Relaxed structures: Li3PSe4

Hydrostatic pressure was applied to Li3PSe4. The atoms and the lattice relaxed at each pressure.

Li3PSe4 (Pmn21), at 1.5 GPa, relaxed in r2SCAN:
{"group": "Pmn2_1", "cell": {"a": 8.029, "b": 6.816, "c": 6.457}, "sites": [["Li", "2a", 0, 0.8513, 0.0188], ["Li", "4b", 0.2411, 0.6891, 0.5378], ["P", "2a", 0, 0.1844, 0.5335], ["Se", "2a", 0, 0.1935, 0.8752], ["Se", "2a", 0, 0.882, 0.4148], ["Se", "4b", 0.225, 0.3372, 0.4224]]}

Li3PSe4 (Pmn21), at 1.5 GPa, relaxed in PBEsol:
{"group": "Pmn2_1", "cell": {"a": 7.957, "b": 6.749, "c": 6.406}, "sites": [["Li", "2a", 0, 0.8499, 0.0119], ["Li", "4b", 0.2383, 0.6972, 0.5422], ["P", "2a", 0, 0.19, 0.5328], ["Se", "2a", 0, 0.1968, 0.8781], ["Se", "2a", 0, 0.8863, 0.4079], ["Se", "4b", 0.2273, 0.3463, 0.4238]]}

Li3PSe4 (Pmn21), at 3 GPa, relaxed in r2SCAN:
{"group": "Pmn2_1", "cell": {"a": 7.899, "b": 6.734, "c": 6.384}, "sites": [["Li", "2a", 0, 0.8491, 0.0165], ["Li", "4b", 0.2401, 0.6909, 0.5398], ["P", "2a", 0, 0.1854, 0.5333], ["Se", "2a", 0, 0.1924, 0.8778], ["Se", "2a", 0, 0.8817, 0.4107], ["Se", "4b", 0.2276, 0.3409, 0.4224]]}

Li3PSe4 (Pmn21), at 3 GPa, relaxed in PBEsol:
{"group": "Pmn2_1", "cell": {"a": 7.808, "b": 6.655, "c": 6.344}, "sites": [["Li", "2a", 0, 0.8468, 0.0074], ["Li", "4b", 0.2366, 0.7034, 0.547], ["P", "2a", 0, 0.1936, 0.5319], ["Se", "2a", 0, 0.1957, 0.8795], ["Se", "2a", 0, 0.8888, 0.4009], ["Se", "4b", 0.2304, 0.354, 0.4245]]}

Li3PSe4 (Pmn21), at 6 GPa, relaxed in r2SCAN (doubtful: two programs disagree under PBEsol):
{"group": "Pmn2_1", "cell": {"a": 7.684, "b": 6.602, "c": 6.27}, "sites": [["Li", "2a", 0, 0.8454, 0.0113], ["Li", "4b", 0.2378, 0.6967, 0.5445], ["P", "2a", 0, 0.1887, 0.5327], ["Se", "2a", 0, 0.1902, 0.8814], ["Se", "2a", 0, 0.8833, 0.4023], ["Se", "4b", 0.2319, 0.3493, 0.423]]}

Li3PSe4 (Pmn21), at 6 GPa, relaxed in PBEsol (doubtful: two programs disagree under PBEsol):
{"group": "Pmn2_1", "cell": {"a": 7.587, "b": 6.31, "c": 6.337}, "sites": [["Li", "2a", 0, 0.8189, 0.0002], ["Li", "4b", 0.2399, 0.7451, 0.5704], ["P", "2a", 0, 0.2103, 0.5236], ["Se", "2a", 0, 0.18, 0.8701], ["Se", "2a", 0, 0.8951, 0.381], ["Se", "4b", 0.2325, 0.3883, 0.4234]]}
